Relaxed structures: NiCuAl2

In NiCuAl2, every Ni atom was replaced by Ru, Ag or Pt. Each began in the structure of NiCuAl2, and the atoms and the lattice relaxed within its symmetry.

NiCuAl2 (Cm), relaxed in PBEsol:
{"group": "Cm", "cell": {"a": 8.815, "b": 2.88, "c": 4.134, "beta": 108.73}, "sites": [["Al", "2a", 0.0073, 0.5, 0.4978], ["Al", "2a", 0.237, 0.5, 0.148], ["Cu", "2a", 0.2564, 0, 0.6639], ["Ni", "2a", 0.4986, 0.5, 0.9997]]}

AgCuAl2 (Cm), relaxed in PBEsol:
{"group": "Cm", "cell": {"a": 9.038, "b": 2.9, "c": 4.558, "beta": 99.18}, "sites": [["Ag", "2a", 0.0014, 0, 0.0373], ["Al", "2a", 0.2498, 0, 0.8088], ["Al", "2a", 0.4956, 0, 0.5215], ["Cu", "2a", 0.2539, 0.5, 0.323]]}

AgCuAl2 (Cm), relaxed in r2SCAN:
{"group": "Cm", "cell": {"a": 9.071, "b": 2.894, "c": 4.589, "beta": 99.48}, "sites": [["Ag", "2a", 0.0012, 0, 0.0387], ["Al", "2a", 0.2486, 0, 0.8048], ["Al", "2a", 0.496, 0, 0.5241], ["Cu", "2a", 0.2549, 0.5, 0.3231]]}

PtCuAl2 (Cm), relaxed in PBEsol:
{"group": "Cm", "cell": {"a": 8.671, "b": 3.322, "c": 4.082, "beta": 109.17}, "sites": [["Al", "2a", 0.0065, 0.5, 0.4946], ["Al", "2a", 0.242, 0.5, 0.1587], ["Cu", "2a", 0.2476, 0, 0.6595], ["Pt", "2a", 0.0032, 0, 0.9966]]}

RuCuAl2 (Cm), held on the lattice of NiCuAl2, relaxed in PBEsol:
{"group": "Cm", "cell": {"a": 8.815, "b": 2.88, "c": 4.134, "beta": 108.73}, "sites": [["Al", "2a", 0.0067, 0.5, 0.5032], ["Al", "2a", 0.2424, 0.5, 0.1497], ["Cu", "2a", 0.2482, 0, 0.6535], ["Ru", "2a", 0.002, 0, 0.003]]}
